Relaxed structures: LiCuIn4

Films of LiCuIn4 with (100) faces were cut to different thicknesses. Each has the bulk's composition, and bare surfaces. The in-plane lattice was held at the bulk's, and all atoms relaxed.

The (100) surface of LiCuIn4 (I422), 6.7 Å film, relaxed in PBE (GPAW):
12
Lattice="6.7212 0 0 0 5.6092 0 0 0 18.6053" pbc="T T F"
In 5.594 1.087 6.574
In 1.128 4.522 6.574
Li 3.361 2.805 7.212
Cu 3.361 0 7.901
In 1.152 1.364 8.731
In 5.569 4.245 8.731
In 4.513 1.44 9.874
In 2.208 4.169 9.874
Cu 0 2.805 10.704
Li 0 0 11.394
In 2.233 1.718 12.031
In 4.488 3.892 12.031

The (100) surface of LiCuIn4 (I422), 10.1 Å film, relaxed in PBE (GPAW):
18
Lattice="6.7212 0 0 0 5.6092 0 0 0 21.9755" pbc="T T F"
In 5.53 0.931 6.727
In 1.191 4.678 6.727
Li 3.361 2.805 7.275
Cu 3.361 0 7.96
In 1.183 1.535 8.753
In 5.538 4.074 8.753
In 4.503 1.446 9.954
In 2.218 4.163 9.954
Li 0 0 10.988
Cu 0 2.805 10.988
In 2.218 1.446 12.021
In 4.503 4.163 12.021
In 5.538 1.535 13.223
In 1.183 4.074 13.223
Cu 3.361 0 14.016
Li 3.361 2.805 14.7
In 1.191 0.931 15.249
In 5.53 4.678 15.249

The (100) surface of LiCuIn4 (I422), 13.5 Å film, relaxed in PBE (GPAW):
24
Lattice="6.7212 0 0 0 5.6092 0 0 0 25.3458" pbc="T T F"
In 5.53 0.937 6.603
In 1.191 4.673 6.603
Li 3.361 2.805 7.198
Cu 3.361 0 7.854
In 1.151 1.543 8.685
In 5.57 4.066 8.685
In 4.435 1.451 9.886
In 2.286 4.158 9.886
Li 0 0 10.93
Cu 0 2.805 10.946
In 2.197 1.399 12.126
In 4.524 4.21 12.126
In 5.558 1.405 13.219
In 1.163 4.204 13.219
Cu 3.361 0 14.399
Li 3.361 2.805 14.416
In 1.075 1.353 15.46
In 5.646 4.256 15.46
In 4.512 1.261 16.661
In 2.209 4.348 16.661
Cu 0 2.805 17.491
Li 0 0 18.148
In 2.169 1.868 18.742
In 4.552 3.741 18.742
